Relaxed structures: Ge5SiN8

One point defect at a time was put into Ge5SiN8: N vacancy (site 7 of 8); Ge vacancy (site 1 of 5); Ge vacancy (site 3 of 5). The perfect cell has 28 atoms. Its lattice was held, and the atoms relaxed.

A neutral N vacancy (site 7 of 8) in Ge5SiN8 (Pm), 28-atom cell, relaxed in PBEsol:
27
Lattice="6.1085 0 0 0 -4.0155 6.9125 -3.0542 -3.9727 -6.9127" pbc="T T T"
N -0.024 -2.882 -4.657
N 3.078 -2.882 -4.657
Ge 1.527 -3.743 -4.157
Ge -1.527 -3.774 -4.078
N 1.527 -3.986 -2.326
N -1.527 -3.989 -2.227
N -0.023 -6.56 -2.083
N 3.077 -6.56 -2.083
Ge 1.527 -5.683 -1.635
Ge -1.527 -5.677 -1.476
Ge 1.527 -2.574 -1.152
Ge 4.581 -2.517 -1.133
N 0.002 -2.49 -0.106
N 3.052 -2.49 -0.106
N 1.527 -5.436 0.18
Ge -0.065 -5.407 1.106
Ge 3.119 -5.407 1.106
Si 0.003 -2.319 1.637
Si 3.051 -2.319 1.637
N 1.527 -1.521 2.087
N 4.581 -1.518 2.072
N -0.001 -3.942 2.261
N 3.055 -3.942 2.261
Ge 0.008 -4.271 4.07
Ge 3.047 -4.271 4.07
N 1.527 -5.142 4.606
N 4.581 -5.123 4.6

A neutral Ge vacancy (site 1 of 5) in Ge5SiN8 (Pm), 28-atom cell, spin-polarized, relaxed in PBEsol:
27
Lattice="6.1085 0 0 0 -4.0155 6.9125 -3.0542 -3.9727 -6.9127" pbc="T T T"
N 0.01 -2.883 -4.679
N 3.044 -2.883 -4.679
Ge 1.527 -3.759 -4.152
Ge -1.527 -3.7 -4.122
N -1.527 -4.005 -2.323
N 1.527 -4 -2.316
N 0.001 -6.591 -2.049
N 3.053 -6.591 -2.049
Ge -1.527 -5.689 -1.608
Ge 1.527 -5.702 -1.622
Ge 1.527 -2.539 -1.177
N 0.115 -2.406 -0.058
N 2.939 -2.406 -0.058
N -1.527 -5.438 0.202
N 1.527 -5.414 0.184
Ge 0.003 -5.378 1.179
Ge 3.051 -5.378 1.179
Si -0.002 -2.32 1.642
Si 3.057 -2.32 1.642
N 1.527 -1.488 2.11
N 4.581 -1.533 2.109
N 0.013 -3.926 2.289
N 3.041 -3.926 2.289
Ge -0.021 -4.298 4.102
Ge 3.075 -4.298 4.102
N 4.581 -5.251 4.452
N 1.527 -5.152 4.549

A neutral Ge vacancy (site 3 of 5) in Ge5SiN8 (Pm), 28-atom cell, spin-polarized, relaxed in PBEsol:
27
Lattice="6.1085 0 0 0 -4.0155 6.9125 -3.0542 -3.9727 -6.9127" pbc="T T T"
N 0 -2.943 -4.683
N 3.054 -2.849 -4.577
Ge -1.52 -3.736 -4.075
Ge 1.52 -3.736 -4.075
N -1.502 -4.013 -2.256
N 1.502 -4.013 -2.256
N 3.054 -6.659 -2.093
N 0 -6.598 -2.016
Ge -1.564 -5.747 -1.598
Ge 1.564 -5.747 -1.598
Ge 1.535 -2.501 -1.166
Ge 4.574 -2.501 -1.166
N 3.054 -2.472 -0.1
N 0 -2.363 -0.136
N -1.525 -5.439 0.229
N 1.525 -5.439 0.229
Ge 0 -5.42 1.248
Ge 3.054 -5.379 1.21
Si 3.054 -2.277 1.626
Si 0 -2.24 1.616
N 1.527 -1.478 2.08
N 4.581 -1.478 2.08
N 0 -3.863 2.21
N 3.054 -3.888 2.277
Ge 3.054 -4.261 4.086
N 1.55 -5.261 4.406
N 4.558 -5.261 4.406
